Relaxed structures: TiGeSi

Biaxial strain was applied to TiGeSi in the (001) plane. Positive strain is tensile. Indices refer to the conventional cell of the ordered crystal (C2/c). The atoms and the rest of the lattice relaxed, so that the only stress is the imposed one.

TiGeSi (C2/c), relaxed in BLYP (SIESTA):
{"group": "C2/c", "cell": {"a": 5.084, "b": 8.741, "c": 5.076, "beta": 119.87}, "sites": [["Ge", "4e", 0, 0.2968, 0.25], ["Si", "4e", 0, 0.0399, 0.75], ["Ti", "4e", 0, 0.3766, 0.75]]}

TiGeSi (C2/c), -1.6% biaxial strain in the (001) plane, relaxed in PBEsol (GPAW):
{"group": "C2/c", "cell": {"a": 4.804, "b": 8.232, "c": 4.95, "beta": 118.89}, "sites": [["Ge", "4e", 0, 0.2933, 0.75], ["Si", "4e", 0, 0.0376, 0.25], ["Ti", "4e", 0, 0.3757, 0.25]]}

TiGeSi (C2/c), -1.6% biaxial strain in the (001) plane, relaxed in BLYP (SIESTA):
{"group": "C2/c", "cell": {"a": 5.003, "b": 8.599, "c": 5.074, "beta": 119.28}, "sites": [["Ge", "4e", 0, 0.2955, 0.25], ["Si", "4e", 0, 0.0389, 0.75], ["Ti", "4e", 0, 0.3766, 0.75]]}

TiGeSi (C2/c), -0.8% biaxial strain in the (001) plane, relaxed in PBEsol (GPAW):
{"group": "C2/c", "cell": {"a": 4.843, "b": 8.299, "c": 4.951, "beta": 119.19}, "sites": [["Ge", "4e", 0, 0.2938, 0.75], ["Si", "4e", 0, 0.0379, 0.25], ["Ti", "4e", 0, 0.3757, 0.25]]}

TiGeSi (C2/c), -0.8% biaxial strain in the (001) plane, relaxed in BLYP (SIESTA):
{"group": "C2/c", "cell": {"a": 5.043, "b": 8.669, "c": 5.075, "beta": 119.6}, "sites": [["Ge", "4e", 0, 0.2965, 0.25], ["Si", "4e", 0, 0.0396, 0.75], ["Ti", "4e", 0, 0.3766, 0.75]]}

TiGeSi (C2/c), +0.8% biaxial strain in the (001) plane, relaxed in PBEsol (GPAW):
{"group": "C2/c", "cell": {"a": 4.921, "b": 8.433, "c": 4.954, "beta": 119.74}, "sites": [["Ge", "4e", 0, 0.2948, 0.25], ["Si", "4e", 0, 0.0385, 0.75], ["Ti", "4e", 0, 0.3759, 0.75]]}

TiGeSi (C2/c), +0.8% biaxial strain in the (001) plane, relaxed in BLYP (SIESTA):
{"group": "C2/c", "cell": {"a": 5.125, "b": 8.809, "c": 5.074, "beta": 120.12}, "sites": [["Ge", "4e", 0, 0.2975, 0.25], ["Si", "4e", 0, 0.0407, 0.75], ["Ti", "4e", 0, 0.3771, 0.75]]}

TiGeSi (C2/c), +1.6% biaxial strain in the (001) plane, relaxed in PBEsol (GPAW):
{"group": "C2/c", "cell": {"a": 4.96, "b": 8.5, "c": 4.956, "beta": 120.0}, "sites": [["Ge", "4e", 0, 0.2953, 0.75], ["Si", "4e", 0, 0.0388, 0.25], ["Ti", "4e", 0, 0.376, 0.25]]}

TiGeSi (C2/c), +1.6% biaxial strain in the (001) plane, relaxed in r2SCAN (VASP):
{"group": "C2/c", "cell": {"a": 4.989, "b": 8.58, "c": 4.966, "beta": 119.99}, "sites": [["Ge", "4e", 0, 0.2943, 0.25], ["Si", "4e", 0, 0.0377, 0.75], ["Ti", "4e", 0, 0.3771, 0.75]]}

TiGeSi (C2/c), +1.6% biaxial strain in the (001) plane, relaxed in BLYP (SIESTA):
{"group": "C2/c", "cell": {"a": 5.166, "b": 8.879, "c": 5.074, "beta": 120.44}, "sites": [["Ge", "4e", 0, 0.2984, 0.75], ["Si", "4e", 0, 0.0416, 0.25], ["Ti", "4e", 0, 0.377, 0.25]]}

TiGeSi (C2/c), +1.6% biaxial strain in the (001) plane, other dimensions held, relaxed in PBEsol (GPAW):
{"group": "C2/c", "cell": {"a": 4.96, "b": 8.5, "c": 4.972, "beta": 119.86}, "sites": [["Ge", "4e", 0, 0.295, 0.25], ["Si", "4e", 0, 0.0387, 0.75], ["Ti", "4e", 0, 0.376, 0.75]]}

TiGeSi (C2/c), +1.6% biaxial strain in the (001) plane, other dimensions held, relaxed in BLYP (SIESTA):
{"group": "C2/c", "cell": {"a": 5.166, "b": 8.879, "c": 5.096, "beta": 120.28}, "sites": [["Ge", "4e", 0, 0.2981, 0.75], ["Si", "4e", 0, 0.0414, 0.25], ["Ti", "4e", 0, 0.3771, 0.25]]}
